Al2YBiO6 (Cm)

This crystal was derived from ScBiO3 (C2/m) by replacing Sc by Al, then replacing 50% of the Bi by Y in an ordered pattern.

We optimised the atoms and lattice with plane-wave HSE06 in VASP, keeping the symmetry. For comparison we relaxed it with r2SCAN (VASP) and the machine-learned potential SevenNet-0.

Computing times, on virtual CPUs of a shared AMD EPYC server
Method | k-points | One run
HSE06 (VASP) | 4×4×2 | 15 min on 16 CPUs
r2SCAN (VASP) | 8×8×4 | 3.3 min on 4 CPUs
revTPSS (VASP) | 8×8×4 | 4.8 min on 2 CPUs
MS1 (VASP) | 8×8×4 | 4.1 min on 2 CPUs
SevenNet-0 | n/a | under 1 s on 1 CPU
One run is the wall time to compute the 10-atom cell from scratch, at fixed geometry with those k-points, plus any analysis of its bands, orbitals and charges, which differs between methods. Semilocal runs correct the energies, forces and stresses of HSE06 (VASP) for a coarse k-mesh, and a single run's time leaves them out.

Spin-orbit coupling is left out of the properties listed below, though the crystal holds Bi. The HSE06 k-mesh is coarse, which can put its gap about 0.1 eV off.

Property | HSE06 | r2SCAN | SevenNet-0
Band gap (eV) | 3.90 | 2.99 | n/a
Formation energy (eV/atom) | −2.708 | −2.877 | −2.621
Volume per atom (Å³) | 11.59 | 11.57 | 12.03
Bulk modulus (GPa) | n/a | n/a | 105
Harmonic-mean electron mass (m_e) | n/a | 0.545 | n/a
Harmonic-mean hole mass (m_e) | n/a | 1.39 | n/a

In HSE06 the gap is indirect; the valence edge is mainly O p.

At 0 K, SevenNet-0 finds it unstable, with imaginary vibration in a supercell of 80 atoms (down to 34i cm⁻¹).

The crystal is monoclinic, Cm (No. 8), with a = 9.799 Å, b = 3.780 Å, c = 6.338 Å, β = 99.2°. Its sites are O 2a (0.836, 0, 0.030), 2a (0.162, 0, 0.972), 2a (0.670, 0, 0.637), 2a (0.331, 0, 0.368), 2a (0.560, 0, 0.177), 2a (0.442, 0, 0.815); Al 2a (0.638, 0, 0.920), 2a (0.361, 0, 0.072); Y 2a (0.884, 0, 0.661); Bi 2a (0.115, 0, 0.348). Y has 6 O at 2.08 to 2.64 Å; Al has 6 O at 1.87 to 1.95 Å; Bi has 6 O at 2.09 to 2.62 Å.